Relaxed structures: SrZn3Ga9

One point defect at a time was put into SrZn3Ga9: Ga vacancy (6-fold site); Ga vacancy (12-fold site); H interstitial. The perfect cell has 26 atoms. Its lattice was held, and the atoms relaxed.

SrZn3Ga9 (P-1), relaxed in r2SCAN:
{"group": "P-1", "cell": {"a": 5.102, "b": 6.693, "c": 8.024, "alpha": 83.12, "beta": 71.46, "gamma": 67.87}, "sites": [["Ga", "1c", 0, 0.5, 0], ["Ga", "2i", 0.0084, 0.353, 0.6386], ["Ga", "2i", 0.2732, 0.2246, 0.2398], ["Ga", "2i", 0.3516, 0.6469, 0.6394], ["Ga", "2i", 0.4883, 0.7754, 0.2401], ["Sr", "1a", 0, 0, 0], ["Zn", "1b", 0, 0, 0.5], ["Zn", "1e", 0.5, 0.5, 0], ["Zn", "1f", 0.5, 0, 0.5]]}

A neutral Ga vacancy (6-fold site) in SrZn3Ga9 (P-1), 26-atom cell, relaxed in r2SCAN:
25
Lattice="2.885 0 6.0647 2.5477 7.6078 -0.1265 -7.3057 0 6.5709" pbc="T T T"
Zn 1.291 3.972 0.007
Ga 0.104 2.688 2.151
Zn 3.899 7.455 2.926
Zn -3.561 0.153 3.265
Ga 0.234 4.919 4.041
Ga -2.36 2.599 4.133
Ga 0.344 1.817 4.64
Ga 2.731 5.807 4.64
Ga -2.195 5.809 4.879
Ga -4.887 1.829 5.122
Sr 5.374 7.54 5.906
Zn 1.611 3.804 6.128
Zn -0.954 3.636 6.184
Sr -2.151 0.067 6.35
Zn -3.484 3.804 6.381
Ga 0.491 1.801 7.616
Ga -2.082 5.779 7.64
Ga 2.878 5.791 7.616
Ga -4.774 1.799 7.883
Ga 0.383 4.719 8.376
Ga -2.15 2.761 8.51
Ga -4.608 5.009 8.629
Ga -3.316 0 9.477
Ga -1.933 4.847 10.317
Ga -4.467 2.889 10.451

A neutral Ga vacancy (6-fold site) in SrZn3Ga9 (P-1), 26-atom cell, relaxed in PBEsol:
25
Lattice="2.8939 0 6.0791 2.5497 7.451 -0.1241 -7.305 0 6.5754" pbc="T T T"
Ga 2.661 4.881 2.079
Ga 0.087 2.613 2.193
Zn 3.866 7.4 2.881
Zn -3.522 0.051 3.322
Ga 2.797 2.755 3.883
Ga 0.258 4.838 4.01
Ga -2.317 2.57 4.125
Ga 0.281 1.69 4.74
Ga 2.738 5.799 4.671
Ga -2.21 5.7 4.921
Ga -4.84 1.739 5.106
Zn 4.167 3.849 6.045
Zn 1.619 3.726 6.141
Zn -0.929 3.602 6.237
Sr -2.193 0.048 6.392
Zn -3.48 3.726 6.389
Ga 2.957 5.761 7.542
Ga 0.5 1.652 7.612
Ga -2.12 5.712 7.672
Ga -4.75 1.751 7.857
Ga 0.441 4.696 8.399
Ga -2.094 2.686 8.526
Ga -3.308 0 9.491
Ga -1.973 4.765 10.331
Sr -1.874 7.403 12.466

A neutral H interstitial in SrZn3Ga9 (P-1), 26-atom cell, relaxed in r2SCAN:
27
Lattice="2.885 0 6.0647 2.5477 7.6078 -0.1265 -7.3057 0 6.5709" pbc="T T T"
Ga 2.61 4.978 2.068
Ga 0.072 2.713 2.217
Zn 3.968 7.596 2.993
Zn -1.148 7.323 3.116
Ga -1.151 0.017 3.166
Ga 2.784 2.864 3.938
Ga 0.284 4.802 3.992
Ga -2.295 2.675 4.118
Ga 2.816 5.825 4.733
Ga 0.293 1.76 4.855
Ga -2.305 5.626 4.911
Zn 1.624 3.746 6.176
Zn -0.914 3.784 6.227
Sr 0.198 7.603 6.178
Zn -3.513 3.664 6.315
H -4.771 0.873 6.448
Zn -6.01 3.718 6.541
Sr -7.199 0.088 6.592
Ga 2.957 5.798 7.375
Ga 0.33 1.719 7.596
Ga -2.208 5.676 7.702
Ga -4.665 1.874 8.035
Ga -2.089 2.846 8.427
Ga 0.464 4.794 8.356
Ga -0.803 7.424 9.334
Ga -2.04 4.93 10.359
Ga -1.955 1.794 10.862

A neutral H interstitial in SrZn3Ga9 (P-1), 26-atom cell, relaxed in PBEsol:
27
Lattice="2.8939 0 6.0791 2.5497 7.451 -0.1241 -7.305 0 6.5754" pbc="T T T"
Ga 2.624 4.827 2.089
Ga 0.062 2.653 2.221
Ga 1.426 7.439 3.05
Zn 3.997 7.407 2.957
Ga 2.767 2.744 3.954
Ga 0.27 4.728 4.002
Ga -2.297 2.625 4.104
Ga 2.831 5.747 4.762
Ga 0.306 1.663 4.862
Ga -4.836 1.771 4.878
Ga -2.284 5.581 4.928
Zn -0.923 3.68 6.231
Zn 1.614 3.695 6.181
Sr -2.329 0 6.314
Zn -3.506 3.618 6.343
H -4.771 0.734 6.463
Zn -6.027 3.662 6.545
Sr -7.211 0.04 6.59
Ga 2.949 5.731 7.406
Ga 0.362 1.638 7.568
Ga -2.19 5.612 7.702
Ga -4.688 1.815 8.004
Ga 0.449 4.725 8.376
Ga -2.079 2.73 8.452
Zn 1.759 7.299 9.21
Ga -0.772 7.345 9.358
Ga -2.016 4.805 10.357
